Relaxed structures: Cu2C2N2SeS

In Cu2C2N2SeS, a fraction x of the Se atoms was replaced by Te. Every composition used one cell of 16 atoms with 2 of these sites, and the atoms and the lattice relaxed.

Cu4C4N4TeSeS2 (Cm), relaxed in PBEsol:
{"group": "Cm", "cell": {"a": 11.95, "b": 7.881, "c": 7.198, "beta": 118.28}, "sites": [["C", "2a", 0.3102, 0, 0.1714], ["C", "2a", 0.3211, 0.5, 0.1737], ["C", "4b", 0.0662, 0.244, 0.6969], ["Cu", "2a", 0.4829, 0, 0.9683], ["Cu", "2a", 0.4946, 0.5, 0.9751], ["Cu", "4b", 0.2578, 0.2388, 0.5309], ["N", "2a", 0.3722, 0, 0.0852], ["N", "2a", 0.3874, 0.5, 0.0959], ["N", "4b", 0.1416, 0.2369, 0.6364], ["S", "4b", 0.4628, 0.2506, 0.7913], ["Se", "2a", 0.2054, 0, 0.2904], ["Te", "2a", 0.2002, 0.5, 0.2982]]}

Cu4C4N4TeSeS2 (Cm), relaxed in r2SCAN:
{"group": "Cm", "cell": {"a": 12.007, "b": 7.96, "c": 7.244, "beta": 118.09}, "sites": [["C", "2a", 0.3093, 0, 0.1697], ["C", "2a", 0.3206, 0.5, 0.1729], ["C", "4b", 0.0669, 0.2434, 0.6979], ["Cu", "2a", 0.4836, 0, 0.9697], ["Cu", "2a", 0.4942, 0.5, 0.9745], ["Cu", "4b", 0.2579, 0.2395, 0.5303], ["N", "2a", 0.3702, 0, 0.0836], ["N", "2a", 0.3858, 0.5, 0.0953], ["N", "4b", 0.1415, 0.2358, 0.6381], ["S", "4b", 0.4638, 0.2506, 0.791], ["Se", "2a", 0.2062, 0, 0.29], ["Te", "2a", 0.2006, 0.5, 0.2987]]}

Cu2C2N2TeS (Pm), relaxed in HSE06:
{"group": "Pm", "cell": {"a": 6.098, "b": 4.169, "c": 7.155, "beta": 112.6}, "sites": [["C", "1a", 0.4669, 0, 0.8339], ["C", "1b", 0.4322, 0.5, 0.2994], ["Cu", "1a", 0.0131, 0, 0.0294], ["Cu", "1b", 0.9839, 0.5, 0.4681], ["N", "1a", 0.6705, 0, 0.9182], ["N", "1b", 0.6375, 0.5, 0.357], ["S", "1b", 0.1361, 0.5, 0.2078], ["Te", "1a", 0.1059, 0, 0.7016]]}

Cu2C2N2TeS (Pm), relaxed in PBEsol:
{"group": "Pm", "cell": {"a": 6.018, "b": 4.028, "c": 6.939, "beta": 111.92}, "sites": [["C", "1a", 0.4674, 0, 0.8344], ["C", "1b", 0.4333, 0.5, 0.2987], ["Cu", "1a", 0.0096, 0, 0.0348], ["Cu", "1b", 0.9795, 0.5, 0.4612], ["N", "1a", 0.6752, 0, 0.9219], ["N", "1b", 0.6431, 0.5, 0.3559], ["S", "1b", 0.1341, 0.5, 0.2065], ["Te", "1a", 0.1039, 0, 0.702]]}

Cu2C2N2TeS (Pm), relaxed in r2SCAN:
{"group": "Pm", "cell": {"a": 6.045, "b": 4.079, "c": 6.992, "beta": 112.01}, "sites": [["C", "1a", 0.467, 0, 0.8372], ["C", "1b", 0.4339, 0.5, 0.2967], ["Cu", "1a", 0.0094, 0, 0.0334], ["Cu", "1b", 0.9811, 0.5, 0.4626], ["N", "1a", 0.6724, 0, 0.9252], ["N", "1b", 0.6416, 0.5, 0.3532], ["S", "1b", 0.1367, 0.5, 0.2062], ["Te", "1a", 0.1041, 0, 0.701]]}
